Relaxed structures: SnSi2

The amount of C in SnSi2 was varied, by putting it in place of one Sn atom (site 1 of 4) in cells of 36, 24 and 12 atoms. In each cell the atoms and the lattice relaxed.

SnSi2 (Cm), relaxed in r2SCAN (VASP):
{"group": "Cm", "cell": {"a": 17.926, "b": 4.112, "c": 8.235, "beta": 103.34}, "sites": [["Si", "2a", 0.075, 0.5, 0.0545], ["Si", "2a", 0.0861, 0.5, 0.5239], ["Si", "2a", 0.1623, 0, 0.566], ["Si", "2a", 0.2451, 0, 0.3851], ["Si", "2a", 0.345, 0.5, 0.9237], ["Si", "2a", 0.416, 0.5, 0.7167], ["Si", "2a", 0.422, 0.5, 0.2056], ["Si", "2a", 0.4983, 0, 0.2516], ["Sn", "2a", 0.0025, 0.5, 0.7466], ["Sn", "2a", 0.161, 0, 0.0928], ["Sn", "2a", 0.2545, 0, 0.8656], ["Sn", "2a", 0.3322, 0.5, 0.4179]]}

C substituting for Sn (site 1 of 4) in SnSi2 (Cm), 8.33% C, relaxed in r2SCAN (VASP):
36
Lattice="-1.8831 4.0421 7.8817 -6.9441 2.0273 -7.8573 -8.8259 -6.0674 0.0302" pbc="T T T"
C -11.73 -2.017 -6.758
Sn -7.4 0.076 -5.88
Si -14.692 -3.951 -5.648
Si -10.829 -2.024 -4.915
Si -9.391 -0.052 -4.188
Sn -5.111 2.039 -3.264
Si -12.402 -2.021 -3.17
Sn -13.946 -0.018 -3.228
Si -8.383 -0.044 -1.935
Si -8.339 4.058 -1.849
Si -7.102 1.997 -1.595
Si -7.004 -2.084 -1.479
Si -15.852 0.096 -1.465
Sn -11.475 -2.039 -0.821
Sn -2.693 0.022 -0.705
Si -10.025 -4.042 -0.415
Si -10.16 0.056 -0.393
Sn -11.837 2.027 -0.412
Si -10.166 3.998 -0.356
Si -6.232 2 0.625
Si -5.921 -2.419 0.746
Si -14.758 0.408 0.747
Sn -13.555 -1.937 1.022
Sn -4.733 -0.093 1.166
Sn -9.365 -4.046 2.045
Sn -9.272 -0.075 1.967
Si -7.751 -2.115 2.215
Si -7.89 2.024 2.244
Si -12.5 -2.025 3.418
Si -11.283 0.033 3.634
Si -3.668 0.002 3.571
Si -2.398 2.045 3.821
Sn -6.992 2.031 4.616
Si -5.494 4.057 4.837
Si -5.541 -0.008 4.985
Si -10.222 0.036 5.861

C substituting for Sn (site 1 of 4) in SnSi2 (Cm), 8.33% C, relaxed in PBEsol (GPAW):
36
Lattice="-1.8767 4.0307 7.8579 -6.9226 2.0222 -7.8343 -8.7983 -6.0514 0.0301" pbc="T T T"
C -11.68 -2.013 -6.741
Sn -7.38 0.084 -5.862
Si -14.64 -3.937 -5.636
Si -10.789 -2.019 -4.919
Si -9.363 -0.066 -4.176
Sn -5.097 2.038 -3.254
Si -12.356 -2.014 -3.169
Sn -13.909 -0.022 -3.217
Si -8.355 -0.053 -1.932
Si -8.306 4.051 -1.835
Si -7.082 1.986 -1.596
Si -6.979 -2.078 -1.462
Si -15.801 0.097 -1.453
Sn -11.436 -2.032 -0.822
Sn -2.693 0.025 -0.7
Si -9.99 -4.033 -0.412
Si -10.134 0.068 -0.395
Sn -11.814 2.024 -0.404
Si -10.143 3.984 -0.357
Si -6.208 1.99 0.621
Si -5.888 -2.422 0.744
Si -14.7 0.417 0.74
Sn -13.517 -1.93 1.009
Sn -4.719 -0.099 1.177
Sn -9.344 -4.039 2.045
Sn -9.242 -0.081 1.958
Si -7.723 -2.117 2.203
Si -7.873 2.02 2.235
Si -12.459 -2.018 3.399
Si -11.25 0.041 3.617
Si -3.649 -0.003 3.573
Si -2.39 2.042 3.82
Sn -6.978 2.028 4.602
Si -5.481 4.048 4.819
Si -5.533 -0.009 4.973
Si -10.185 0.037 5.834

C substituting for Sn (site 1 of 4) in SnSi2 (Cm), 12.5% C, relaxed in r2SCAN (VASP):
24
Lattice="-0.0034 8.0532 -0.0041 1.8867 0.0031 -7.8532 -8.7203 -2.0095 0.0577" pbc="T T T"
Si -3.999 1.636 -7.121
Si -3.984 6.422 -7.107
C -2.852 -0.001 -6.751
Sn -2.824 4.036 -6.784
Sn -7.179 4.03 -5.869
Sn 1.339 2.017 -5.846
Si -5.774 1.928 -5.622
Si -5.778 6.135 -5.629
Si -1.969 -0.008 -4.838
Si -1.723 4.055 -4.453
Si -0.627 1.951 -4.21
Si -0.461 6.109 -4.206
Sn -5.057 2.004 -3.204
Sn -5.045 6.058 -3.221
Si -3.539 -0.002 -3.025
Si -3.551 4.039 -3.025
Si 0.386 1.919 -2.005
Si -8.222 4.11 -1.846
Si -7.011 1.921 -1.473
Si -6.908 6.124 -1.449
Sn -2.636 4.037 -0.706
Sn -2.966 0.002 -0.487
Si -1.316 1.943 -0.392
Si -1.294 6.122 -0.401

C substituting for Sn (site 1 of 4) in SnSi2 (Cm), 12.5% C, relaxed in PBEsol (GPAW):
24
Lattice="-0.0053 8.0104 -0.0097 1.8871 0.0081 -7.8441 -8.6888 -1.9968 0.067" pbc="T T T"
Si -3.971 1.616 -7.113
Si -3.957 6.403 -7.099
Sn -2.827 4.016 -6.777
C -2.821 0.002 -6.74
Sn -7.143 4.014 -5.86
Sn 1.324 2.013 -5.833
Si -5.736 1.918 -5.608
Si -5.746 6.117 -5.618
Si -1.964 -0.014 -4.855
Si -1.709 4.043 -4.457
Si -0.638 1.932 -4.205
Si -0.448 6.093 -4.208
Sn -5.043 1.988 -3.186
Sn -5.031 6.034 -3.21
Si -3.496 0 -3.016
Si -3.533 4.021 -3.023
Si 0.382 1.905 -2.012
Si -8.188 4.09 -1.844
Si -6.99 1.911 -1.456
Si -6.879 6.093 -1.436
Sn -2.636 4.02 -0.699
Sn -2.977 0.008 -0.475
Si -1.309 1.929 -0.39
Si -1.291 6.105 -0.406

C substituting for Sn (site 1 of 4) in SnSi2 (Cm), 25% C, relaxed in r2SCAN (VASP):
12
Lattice="0 3.9214 0 -1.8859 0 7.6909 8.5659 -1.9607 -0.0921" pbc="T T T"
Si 3.016 0 0.722
C 3.986 1.961 1.027
Sn -0.394 1.961 1.916
Si 1.148 0 2.091
Si 4.81 1.961 2.848
Si 6.131 0 3.397
Sn 1.68 0 4.512
Si 3.237 1.961 4.651
Si 7.064 0 5.68
Si -0.161 0 6.277
Si 5.33 0 7.229
Sn 3.762 1.961 7.167

C substituting for Sn (site 1 of 4) in SnSi2 (Cm), 25% C, relaxed in PBEsol (GPAW):
12
Lattice="0 3.8921 0 -1.891 0 7.6785 8.5416 -1.946 -0.1036" pbc="T T T"
Si 3.05 0 0.727
C 3.96 1.946 1.004
Sn -0.394 1.946 1.914
Si 1.166 0 2.084
Si 4.788 1.946 2.812
Si 6.105 0 3.375
Sn 1.643 0 4.514
Si 3.233 1.946 4.631
Si 7.033 0 5.653
Si -0.176 0 6.3
Si 5.301 0 7.204
Sn 3.722 1.946 7.151
